Relaxed structures: W2Mo5CrN8

The amount of C in W2Mo5CrN8 was varied, by putting it in place of one N atom (site 5 of 8) in cells of 48 and 16 atoms. In each cell the atoms and the lattice relaxed.

W2Mo5CrN8 (P3m1), relaxed in PBEsol:
{"group": "P3m1", "cell": {"a": 2.812, "c": 22.475}, "sites": [["Cr", "1a", 0, 0, 0.3753], ["Mo", "1a", 0, 0, 0.1301], ["Mo", "1a", 0, 0, 0.2567], ["Mo", "1a", 0, 0, 0.494], ["Mo", "1a", 0, 0, 0.6205], ["Mo", "1a", 0, 0, 0.7463], ["N", "1b", "1/3", "2/3", 0.0674], ["N", "1b", "1/3", "2/3", 0.1907], ["N", "1b", "1/3", "2/3", 0.56], ["N", "1b", "1/3", "2/3", 0.6822], ["N", "1c", "2/3", "1/3", 0.3199], ["N", "1c", "2/3", "1/3", 0.4307], ["N", "1c", "2/3", "1/3", 0.8139], ["N", "1c", "2/3", "1/3", 0.9353], ["W", "1a", 0, 0, 0.003], ["W", "1a", 0, 0, 0.8741]]}

W2Mo5CrN8 (P3m1), relaxed in r2SCAN+rVV10:
{"group": "P3m1", "cell": {"a": 2.818, "c": 22.626}, "sites": [["Cr", "1a", 0, 0, 0.3753], ["Mo", "1a", 0, 0, 0.1301], ["Mo", "1a", 0, 0, 0.2568], ["Mo", "1a", 0, 0, 0.4938], ["Mo", "1a", 0, 0, 0.6205], ["Mo", "1a", 0, 0, 0.7462], ["N", "1b", "1/3", "2/3", 0.0677], ["N", "1b", "1/3", "2/3", 0.1902], ["N", "1b", "1/3", "2/3", 0.5603], ["N", "1b", "1/3", "2/3", 0.6818], ["N", "1c", "2/3", "1/3", 0.3203], ["N", "1c", "2/3", "1/3", 0.4302], ["N", "1c", "2/3", "1/3", 0.8147], ["N", "1c", "2/3", "1/3", 0.9348], ["W", "1a", 0, 0, 0.0031], ["W", "1a", 0, 0, 0.8742]]}

W2Mo5CrN8 (P3m1), relaxed in HSE06:
{"group": "P3m1", "cell": {"a": 2.807, "c": 22.47}, "sites": [["Cr", "1a", 0, 0, 0.3754], ["Mo", "1a", 0, 0, 0.1305], ["Mo", "1a", 0, 0, 0.2571], ["Mo", "1a", 0, 0, 0.4937], ["Mo", "1a", 0, 0, 0.6203], ["Mo", "1a", 0, 0, 0.7459], ["N", "1b", "1/3", "2/3", 0.0685], ["N", "1b", "1/3", "2/3", 0.1903], ["N", "1b", "1/3", "2/3", 0.5603], ["N", "1b", "1/3", "2/3", 0.6811], ["N", "1c", "2/3", "1/3", 0.3205], ["N", "1c", "2/3", "1/3", 0.43], ["N", "1c", "2/3", "1/3", 0.8145], ["N", "1c", "2/3", "1/3", 0.9347], ["W", "1a", 0, 0, 0.0033], ["W", "1a", 0, 0, 0.8741]]}

C substituting for N (site 5 of 8) in W2Mo5CrN8 (P3m1), 4.17% C, relaxed in r2SCAN:
{"group": "P31m", "cell": {"a": 4.9, "c": 22.62}, "sites": [["C", "1a", 0, 0, 0.6818], ["Cr", "3c", 0, 0.3333, 0.3753], ["Mo", "3c", 0, 0.3304, 0.7454], ["Mo", "3c", 0, 0.3328, 0.6205], ["Mo", "3c", 0, 0.3333, 0.2569], ["Mo", "3c", 0, 0.3333, 0.1303], ["Mo", "3c", 0, 0.3336, 0.4939], ["N", "1a", 0, 0, 0.0678], ["N", "1a", 0, 0, 0.1905], ["N", "1a", 0, 0, 0.5602], ["N", "2b", "1/3", "2/3", 0.0678], ["N", "2b", "1/3", "2/3", 0.1905], ["N", "2b", "1/3", "2/3", 0.5599], ["N", "2b", "1/3", "2/3", 0.6818], ["N", "3c", 0, 0.6665, 0.4302], ["N", "3c", 0, 0.6666, 0.9347], ["N", "3c", 0, 0.6668, 0.3203], ["N", "3c", 0, 0.6688, 0.815], ["W", "3c", 0, 0.333, 0.8741], ["W", "3c", 0, 0.3334, 0.0032]]}

C substituting for N (site 5 of 8) in W2Mo5CrN8 (P3m1), 4.17% C, relaxed in PBEsol:
{"group": "P31m", "cell": {"a": 4.878, "c": 22.451}, "sites": [["C", "1a", 0, 0, 0.6822], ["Cr", "3c", 0, 0.6669, 0.3753], ["Mo", "3c", 0, 0.6665, 0.4941], ["Mo", "3c", 0, 0.6666, 0.1302], ["Mo", "3c", 0, 0.6667, 0.2567], ["Mo", "3c", 0, 0.6667, 0.6206], ["Mo", "3c", 0, 0.6686, 0.7457], ["N", "1a", 0, 0, 0.0675], ["N", "1a", 0, 0, 0.1908], ["N", "1a", 0, 0, 0.56], ["N", "2b", "1/3", "2/3", 0.0675], ["N", "2b", "1/3", "2/3", 0.1908], ["N", "2b", "1/3", "2/3", 0.5597], ["N", "2b", "1/3", "2/3", 0.6823], ["N", "3c", 0, 0.3312, 0.8141], ["N", "3c", 0, 0.3332, 0.32], ["N", "3c", 0, 0.3334, 0.9353], ["N", "3c", 0, 0.3335, 0.4306], ["W", "3c", 0, 0.6666, 0.003], ["W", "3c", 0, 0.6669, 0.874]]}

C substituting for N (site 5 of 8) in W2Mo5CrN8 (P3m1), 4.17% C, relaxed in r2SCAN+rVV10:
{"group": "P31m", "cell": {"a": 4.889, "c": 22.589}, "sites": [["C", "1a", 0, 0, 0.3181], ["Cr", "3c", 0, 0.6664, 0.6247], ["Mo", "3c", 0, 0.6665, 0.5061], ["Mo", "3c", 0, 0.6666, 0.8698], ["Mo", "3c", 0, 0.6668, 0.7432], ["Mo", "3c", 0, 0.6671, 0.3795], ["Mo", "3c", 0, 0.6693, 0.2545], ["N", "1a", 0, 0, 0.4397], ["N", "1a", 0, 0, 0.8095], ["N", "1a", 0, 0, 0.9322], ["N", "2b", "1/3", "2/3", 0.3181], ["N", "2b", "1/3", "2/3", 0.4401], ["N", "2b", "1/3", "2/3", 0.8096], ["N", "2b", "1/3", "2/3", 0.9322], ["N", "3c", 0, 0.3313, 0.1851], ["N", "3c", 0, 0.3333, 0.6797], ["N", "3c", 0, 0.3334, 0.0652], ["N", "3c", 0, 0.3336, 0.5697], ["W", "3c", 0, 0.6666, 0.9969], ["W", "3c", 0, 0.667, 0.1258]]}

C substituting for N (site 5 of 8) in W2Mo5CrN8 (P3m1), 4.17% C, relaxed in HSE06:
{"group": "P31m", "cell": {"a": 4.869, "c": 22.451}, "sites": [["C", "1a", 0, 0, 0.3186], ["Cr", "3c", 0, 0.6688, 0.6247], ["Mo", "3c", 0, 0.6663, 0.5063], ["Mo", "3c", 0, 0.6665, 0.8694], ["Mo", "3c", 0, 0.6665, 0.7429], ["Mo", "3c", 0, 0.667, 0.3797], ["Mo", "3c", 0, 0.6692, 0.2547], ["N", "1a", 0, 0, 0.4398], ["N", "1a", 0, 0, 0.8093], ["N", "1a", 0, 0, 0.9314], ["N", "2b", "1/3", "2/3", 0.3188], ["N", "2b", "1/3", "2/3", 0.4401], ["N", "2b", "1/3", "2/3", 0.8094], ["N", "2b", "1/3", "2/3", 0.9314], ["N", "3c", 0, 0.3313, 0.1854], ["N", "3c", 0, 0.3333, 0.6793], ["N", "3c", 0, 0.3334, 0.0653], ["N", "3c", 0, 0.3337, 0.57], ["W", "3c", 0, 0.6667, 0.9966], ["W", "3c", 0, 0.667, 0.126]]}

C substituting for N (site 5 of 8) in W2Mo5CrN8 (P3m1), 12.5% C, relaxed in r2SCAN:
16
Lattice="2.8328 0 0 -1.4164 2.4533 0 0 0 22.624" pbc="T T T"
W 0 0 0.069
N 0 1.636 1.535
Mo 0 0 2.947
N 0 1.636 4.304
Mo 0 0 5.815
N 1.416 0.818 7.242
Cr 0 0 8.495
N 1.416 0.818 9.727
Mo 0 0 11.179
N 0 1.636 12.652
Mo 0 0 14.044
C 0 1.636 15.435
Mo 0 0 16.855
N 1.416 0.818 18.45
W 0 0 19.778
N 1.416 0.818 21.152

C substituting for N (site 5 of 8) in W2Mo5CrN8 (P3m1), 12.5% C, relaxed in PBEsol:
16
Lattice="2.8197 0 0 -1.4099 2.442 0 0 0 22.4653" pbc="T T T"
W 0 0 0.067
N 0 1.628 1.519
Mo 0 0 2.926
N 0 1.628 4.284
Mo 0 0 5.769
N 1.41 0.814 7.185
Cr 0 0 8.432
N 1.41 0.814 9.665
Mo 0 0 11.1
N 0 1.628 12.557
Mo 0 0 13.942
C 0 1.628 15.331
Mo 0 0 16.745
N 1.41 0.814 18.307
W 0 0 19.64
N 1.41 0.814 21.02

C substituting for N (site 5 of 8) in W2Mo5CrN8 (P3m1), 12.5% C, relaxed in r2SCAN+rVV10:
16
Lattice="2.8268 0 0 -1.4134 2.4481 0 0 0 22.594" pbc="T T T"
W 0 0 0.067
N 0 1.632 1.532
Mo 0 0 2.941
N 0 1.632 4.298
Mo 0 0 5.806
N 1.413 0.816 7.233
Cr 0 0 8.482
N 1.413 0.816 9.714
Mo 0 0 11.165
N 0 1.632 12.636
Mo 0 0 14.026
C 0 1.632 15.416
Mo 0 0 16.836
N 1.413 0.816 18.424
W 0 0 19.752
N 1.413 0.816 21.126

C substituting for N (site 5 of 8) in W2Mo5CrN8 (P3m1), 12.5% C, relaxed in HSE06:
16
Lattice="2.8156 0 0 -1.4078 2.4384 0 0 0 22.4422" pbc="T T T"
W 0 0 0.071
N 0 1.626 1.543
Mo 0 0 2.929
N 0 1.626 4.273
Mo 0 0 5.771
N 1.408 0.813 7.186
Cr 0 0 8.427
N 1.408 0.813 9.639
Mo 0 0 11.084
N 0 1.626 12.549
Mo 0 0 13.925
C 0 1.626 15.302
Mo 0 0 16.723
N 1.408 0.813 18.294
W 0 0 19.616
N 1.408 0.813 20.985
